Orthorhombic Sc8Ru6CoRh from first principles

This crystal was derived from Sc4Ru3Co (I4/mmm) by replacing 50% of the Co by Rh in an ordered pattern.

VASP relaxed the cell in r2SCAN, with PBE PAW potentials (Sc_sv, Co, Ru_pv, Rh_pv), a 450 eV cutoff, Gaussian smearing of 0.1 eV. That geometry also served for SOGGA (VASP). A copy was also relaxed with PBEsol (Quantum ESPRESSO) and the machine-learned potential PET-OMat-S.

Computing times, on virtual CPUs of a shared Intel Xeon server
Method | k-points | One run
r2SCAN (VASP) | 5×6×6 | not given
PBEsol (Quantum ESPRESSO) | 5×6×6 | 6.2 min on 16 CPUs
SOGGA (VASP) | 5×6×6 | not given
PET-OMat-S | n/a | under 1 s on 1 CPU
One run is the wall time to compute the 16-atom cell from scratch, at fixed geometry with those k-points, plus any analysis of its bands, orbitals and charges, which differs between methods.

The properties listed below are for a state with no moment on Co. SOGGA is a GGA for solids, which keeps the gradient expansion to second order. The density of states is a broadened average over interpolated bands, and can be 20% or more from the value at the Fermi level itself.

{"space_group": "Cmmm (No. 65)", "abc_angstrom": [6.37, 12.754, 6.391], "angles": [90, 90, 90], "sites": [["Sc", "16r", 0.2519, 0.1254, 0.2517], ["Rh", "2a", 0, 0, 0], ["Co", "2c", 0, 0.5, 0.5], ["Ru", "2b", 0, 0.5, 0], ["Ru", "2d", 0, 0, 0.5], ["Ru", "4i", 0, 0.2496, 0], ["Ru", "4j", 0, 0.2506, 0.5]]}

Property | r2SCAN | PBEsol | PET-OMat-S | SOGGA
Formation energy (eV/atom) | −0.613 | −0.552 | −0.557 | n/a
Volume per atom (Å³) | 16.22 | 15.71 | 16.43 | n/a
Bulk modulus (GPa) | n/a | n/a | 134 | n/a
Density of states within 0.4 eV of E_F (states/eV per atom) | 0.68 | 0.77 | n/a | 0.86

It has no band gap in r2SCAN. r2SCAN in the program GPAW has no result, as it didn't converge within the allowed steps.

At 0 K, PET-OMat-S finds no imaginary vibration in a supercell of 64 atoms.